Relaxed structures: Si7C4Ge3

The amount of P in Si7C4Ge3 was varied, by putting it in place of one C atom (site 4 of 4) in cells of 42 and 14 atoms. In each cell the atoms and the lattice relaxed.

P substituting for C (site 4 of 4) in Si7C4Ge3 (R3m), 8.33% P, relaxed in PBE (Quantum ESPRESSO):
42
Lattice="-5.0927 -2.9403 -0.0034 5.0931 -2.941 0.0017 1.7078 0.986 20.7161" pbc="T T T"
C -0.002 -5.849 0.164
C -1.728 -2.958 0.163
C 1.725 -2.959 0.165
Si -0.002 -1.962 0.535
Si -3.397 -1.961 0.748
Si 3.393 -1.962 0.752
C -3.397 -1.962 2.679
C 3.393 -1.962 2.683
P -0.002 -1.961 2.784
Si -0.002 -4.211 3.353
Si 3.143 -3.777 3.355
Si 1.947 -0.837 3.356
Ge 0.007 -3.942 5.731
Ge 3.381 -3.905 5.732
Ge 1.723 -0.966 5.734
Si -1.673 -2.927 6.912
Si 1.686 -2.928 6.916
Si 0.005 -0.017 6.916
C -1.69 -2.936 8.826
C 1.704 -2.937 8.829
C 0.006 0.003 8.829
Si -3.388 -1.956 9.366
Si 0.006 -1.957 9.357
Si 3.402 -1.957 9.369
Ge -3.387 -1.955 11.759
Ge 0.007 -1.956 11.756
Ge 3.404 -1.956 11.763
Si 0.008 -3.914 12.944
Si -1.688 -0.976 12.944
Si 1.703 -0.977 12.942
C 0.008 -3.916 14.859
C -1.689 -0.976 14.859
C 1.705 -0.976 14.856
Si -1.691 -2.937 15.392
Si 1.706 -2.935 15.393
Si 0.009 0.004 15.393
Ge -1.701 -2.943 17.787
Ge 1.706 -2.923 17.789
Ge 0.019 -0.001 17.789
Si 1.706 -4.881 18.97
Si -0.005 -1.964 18.969
Si 3.417 -1.964 18.972

P substituting for C (site 4 of 4) in Si7C4Ge3 (R3m), 25% P, relaxed in PBE (Quantum ESPRESSO):
14
Lattice="1.7366 3.0079 0 -1.7366 3.0079 0 0 -2.0053 21.1486" pbc="T T T"
Si 0 4.011 0.376
P 0 4.011 2.703
Si 0 2.005 3.765
Ge 0 2.005 6.134
Si 0 0 7.244
C 0 0 9.161
Si 0 4.011 9.694
Ge 0 4.011 12.085
Si 0 2.005 13.185
C 0 2.005 15.101
Si 0 0 15.64
Ge 0 0 18.035
Si 0 4.011 19.139
C 0 4.011 21.065
